Relaxed structures: SrAu2In

One point defect at a time was put into SrAu2In: Au vacancy; In-on-Au antisite; H interstitial. The perfect cell has 32 atoms. Its lattice was held, and the atoms relaxed.

A neutral Au vacancy in SrAu2In (P63/mmc), 32-atom cell, relaxed in r2SCAN:
{"group": "P3m1", "cell": {"a": 9.535, "c": 10.1}, "sites": [["Au", "1a", 0, 0, 0.9328], ["Au", "1c", "2/3", "1/3", 0.071], ["Au", "1c", "2/3", "1/3", 0.4288], ["Au", "3d", 0.0006, 0.5003, 0.5728], ["Au", "3d", 0.0011, 0.5005, 0.9253], ["Au", "3d", 0.1648, 0.3296, 0.4302], ["Au", "3d", 0.1662, 0.3324, 0.0714], ["In", "1b", "1/3", "2/3", 0.0025], ["In", "1b", "1/3", "2/3", 0.502], ["In", "3d", 0.3325, 0.1663, 0.4957], ["In", "3d", 0.334, 0.167, 0.998], ["Sr", "1a", 0, 0, 0.2583], ["Sr", "1c", "2/3", "1/3", 0.7493], ["Sr", "3d", 0.0008, 0.5004, 0.248], ["Sr", "3d", 0.1656, 0.3311, 0.75]]}

A neutral Au vacancy in SrAu2In (P63/mmc), 32-atom cell, relaxed in PBEsol:
{"group": "P3m1", "cell": {"a": 9.544, "c": 9.564}, "sites": [["Au", "1a", 0, 0, 0.9404], ["Au", "1c", "2/3", "1/3", 0.0875], ["Au", "1c", "2/3", "1/3", 0.4148], ["Au", "3d", 0.0013, 0.5007, 0.5863], ["Au", "3d", 0.0035, 0.5017, 0.9107], ["Au", "3d", 0.166, 0.3319, 0.0788], ["Au", "3d", 0.1665, 0.333, 0.4204], ["In", "1b", "1/3", "2/3", 0.5083], ["In", "1b", "1/3", "2/3", 0.9954], ["In", "3d", 0.3371, 0.1686, 0.4932], ["In", "3d", 0.3384, 0.1692, 0.0005], ["Sr", "1a", 0, 0, 0.2648], ["Sr", "1c", "2/3", "1/3", 0.7503], ["Sr", "3d", 0.0056, 0.5028, 0.2477], ["Sr", "3d", 0.1594, 0.3189, 0.7482]]}

A neutral In-on-Au antisite in SrAu2In (P63/mmc), 32-atom cell, relaxed in r2SCAN:
{"group": "P3m1", "cell": {"a": 9.535, "c": 10.1}, "sites": [["Au", "1a", 0, 0, 0.8903], ["Au", "1c", "2/3", "1/3", 0.0698], ["Au", "1c", "2/3", "1/3", 0.4218], ["Au", "3d", 0.0012, 0.5006, 0.5695], ["Au", "3d", 0.1636, 0.3271, 0.431], ["Au", "3d", 0.1659, 0.3318, 0.0737], ["Au", "3d", 0.502, 0.004, 0.9343], ["In", "1a", 0, 0, 0.6055], ["In", "1b", "1/3", "2/3", 0.0144], ["In", "1b", "1/3", "2/3", 0.4868], ["In", "3d", 0.3255, 0.1628, 0.9951], ["In", "3d", 0.3372, 0.1686, 0.497], ["Sr", "1a", 0, 0, 0.2435], ["Sr", "1c", "2/3", "1/3", 0.7498], ["Sr", "3d", 0.1804, 0.3607, 0.7556], ["Sr", "3d", 0.5007, 0.0014, 0.2498]]}

A neutral In-on-Au antisite in SrAu2In (P63/mmc), 32-atom cell, relaxed in PBEsol:
{"group": "P3m1", "cell": {"a": 9.544, "c": 9.564}, "sites": [["Au", "1a", 0, 0, 0.8995], ["Au", "1c", "2/3", "1/3", 0.0811], ["Au", "1c", "2/3", "1/3", 0.408], ["Au", "3d", 0.0013, 0.5007, 0.5798], ["Au", "3d", 0.1637, 0.3274, 0.4218], ["Au", "3d", 0.1661, 0.3323, 0.0828], ["Au", "3d", 0.5021, 0.0042, 0.9237], ["In", "1a", 0, 0, 0.6008], ["In", "1b", "1/3", "2/3", 0.0128], ["In", "1b", "1/3", "2/3", 0.4878], ["In", "3d", 0.3291, 0.1645, 0.9964], ["In", "3d", 0.3405, 0.1702, 0.4964], ["Sr", "1a", 0, 0, 0.2441], ["Sr", "1c", "2/3", "1/3", 0.7483], ["Sr", "3d", 0.0009, 0.5004, 0.25], ["Sr", "3d", 0.177, 0.354, 0.7551]]}

A neutral H interstitial in SrAu2In (P63/mmc), 32-atom cell, relaxed in r2SCAN:
{"group": "P-6m2", "cell": {"a": 9.535, "c": 10.1}, "sites": [["Au", "2g", 0, 0, 0.3148], ["Au", "2i", "2/3", "1/3", 0.1714], ["Au", "6n", 0.1664, 0.3329, 0.1813], ["Au", "6n", 0.5002, 0.0004, 0.323], ["H", "1b", 0, 0, 0.5], ["In", "2h", "1/3", "2/3", 0.2476], ["In", "6n", 0.337, 0.1685, 0.2446], ["Sr", "1a", 0, 0, 0], ["Sr", "1f", "2/3", "1/3", 0.5], ["Sr", "3j", 0.004, 0.502, 0], ["Sr", "3k", 0.1658, 0.3317, 0.5]]}

A neutral H interstitial in SrAu2In (P63/mmc), 32-atom cell, relaxed in PBEsol:
{"group": "P-6m2", "cell": {"a": 9.544, "c": 9.564}, "sites": [["Au", "2g", 0, 0, 0.3109], ["Au", "2i", "2/3", "1/3", 0.1602], ["Au", "6n", 0.0007, 0.5004, 0.3352], ["Au", "6n", 0.1666, 0.3332, 0.1716], ["H", "1b", 0, 0, 0.5], ["In", "2h", "1/3", "2/3", 0.2531], ["In", "6n", 0.3393, 0.1697, 0.243], ["Sr", "1a", 0, 0, 0], ["Sr", "1f", "2/3", "1/3", 0.5], ["Sr", "3j", 0.0066, 0.5033, 0], ["Sr", "3k", 0.1626, 0.3252, 0.5]]}
